Relaxed structures: RuP4

In RuP4, every P atom was replaced by As or Sb. Each began in the structure of RuP4, and the atoms and the lattice relaxed within its symmetry.

RuP4 (C2221), relaxed in LDA (our DFT code):
{"group": "C222_1", "cell": {"a": 5.089, "b": 10.489, "c": 5.625}, "sites": [["P", "8c", 0.1777, 0.1808, 0.1397], ["P", "8c", 0.2048, 0.4883, 0.1959], ["Ru", "4b", 0, 0.1704, 0.75]]}

RuP4 (C2221), relaxed in r2SCAN+D3(BJ) (our DFT code):
{"group": "C222_1", "cell": {"a": 5.114, "b": 10.561, "c": 5.667}, "sites": [["P", "8c", 0.1775, 0.1796, 0.1419], ["P", "8c", 0.2037, 0.4882, 0.1948], ["Ru", "4b", 0, 0.1697, 0.75]]}

RuP4 (C2221), relaxed in HSE12s+SOC (our DFT code):
{"group": "C222_1", "cell": {"a": 5.101, "b": 10.551, "c": 5.654}, "sites": [["P", "8c", 0.1777, 0.1789, 0.1431], ["P", "8c", 0.2042, 0.4888, 0.195], ["Ru", "4b", 0, 0.1692, 0.75]]}

RuP4 (C2221), relaxed in optB88-vdW (CP2K):
{"group": "C222_1", "cell": {"a": 5.192, "b": 10.746, "c": 5.759}, "sites": [["P", "8c", 0.1768, 0.1807, 0.1415], ["P", "8c", 0.2036, 0.4879, 0.1945], ["Ru", "4b", 0, 0.17, 0.75]]}

RuAs4 (C2221), relaxed in PBEsol (Quantum ESPRESSO):
{"group": "C222_1", "cell": {"a": 5.528, "b": 11.237, "c": 6.026}, "sites": [["As", "8c", 0.1789, 0.1873, 0.1282], ["As", "8c", 0.2139, 0.4827, 0.202], ["Ru", "4b", 0, 0.1768, 0.75]]}

RuAs4 (C2221), relaxed in r2SCAN (our DFT code):
{"group": "C222_1", "cell": {"a": 5.526, "b": 11.298, "c": 6.063}, "sites": [["As", "8c", 0.1789, 0.1855, 0.1312], ["As", "8c", 0.212, 0.4828, 0.1999], ["Ru", "4b", 0, 0.1754, 0.75]]}

RuAs4 (C2221), relaxed in LDA (our DFT code):
{"group": "C222_1", "cell": {"a": 5.482, "b": 11.143, "c": 5.977}, "sites": [["As", "8c", 0.1789, 0.187, 0.1285], ["As", "8c", 0.2133, 0.4827, 0.2017], ["Ru", "4b", 0, 0.1767, 0.75]]}

RuAs4 (C2221), relaxed in r2SCAN+D3(BJ) (our DFT code):
{"group": "C222_1", "cell": {"a": 5.504, "b": 11.232, "c": 6.029}, "sites": [["As", "8c", 0.1791, 0.1855, 0.1311], ["As", "8c", 0.2118, 0.4829, 0.2001], ["Ru", "4b", 0, 0.1755, 0.75]]}

RuAs4 (C2221), relaxed in HSE12s+SOC (our DFT code):
{"group": "C222_1", "cell": {"a": 5.49, "b": 11.22, "c": 6.019}, "sites": [["As", "8c", 0.1793, 0.1843, 0.1327], ["As", "8c", 0.2118, 0.4836, 0.2001], ["Ru", "4b", 0, 0.1747, 0.75]]}

RuAs4 (C2221), relaxed in optB88-vdW (CP2K):
{"group": "C222_1", "cell": {"a": 5.636, "b": 11.512, "c": 6.165}, "sites": [["As", "8c", 0.1783, 0.1874, 0.1292], ["As", "8c", 0.2132, 0.4828, 0.201], ["Ru", "4b", 0, 0.1767, 0.75]]}

RuSb4 (C2221), relaxed in PBEsol (Quantum ESPRESSO):
{"group": "C222_1", "cell": {"a": 6.141, "b": 12.304, "c": 6.616}, "sites": [["Ru", "4b", 0, 0.184, 0.75], ["Sb", "8c", 0.181, 0.1947, 0.1133], ["Sb", "8c", 0.2265, 0.4761, 0.2102]]}

RuSb4 (C2221), relaxed in r2SCAN (our DFT code):
{"group": "C222_1", "cell": {"a": 6.157, "b": 12.418, "c": 6.676}, "sites": [["Ru", "4b", 0, 0.1827, 0.75], ["Sb", "8c", 0.182, 0.1924, 0.1159], ["Sb", "8c", 0.225, 0.4757, 0.2078]]}

RuSb4 (C2221), relaxed in LDA (our DFT code):
{"group": "C222_1", "cell": {"a": 6.097, "b": 12.217, "c": 6.569}, "sites": [["Ru", "4b", 0, 0.184, 0.75], ["Sb", "8c", 0.1812, 0.1945, 0.1134], ["Sb", "8c", 0.2263, 0.476, 0.2101]]}

RuSb4 (C2221), relaxed in r2SCAN+D3(BJ) (our DFT code):
{"group": "C222_1", "cell": {"a": 6.13, "b": 12.334, "c": 6.637}, "sites": [["Ru", "4b", 0, 0.1828, 0.75], ["Sb", "8c", 0.1821, 0.1923, 0.1158], ["Sb", "8c", 0.2247, 0.4758, 0.2081]]}

RuSb4 (C2221), relaxed in HSE12s+SOC (our DFT code):
{"group": "C222_1", "cell": {"a": 6.106, "b": 12.32, "c": 6.627}, "sites": [["Ru", "4b", 0, 0.182, 0.75], ["Sb", "8c", 0.1823, 0.1912, 0.1172], ["Sb", "8c", 0.2245, 0.4761, 0.2074]]}

RuSb4 (C2221), relaxed in optB88-vdW (CP2K):
{"group": "C222_1", "cell": {"a": 6.286, "b": 12.71, "c": 6.807}, "sites": [["Ru", "4b", 0, 0.1836, 0.75], ["Sb", "8c", 0.1812, 0.1942, 0.1151], ["Sb", "8c", 0.2257, 0.476, 0.2081]]}
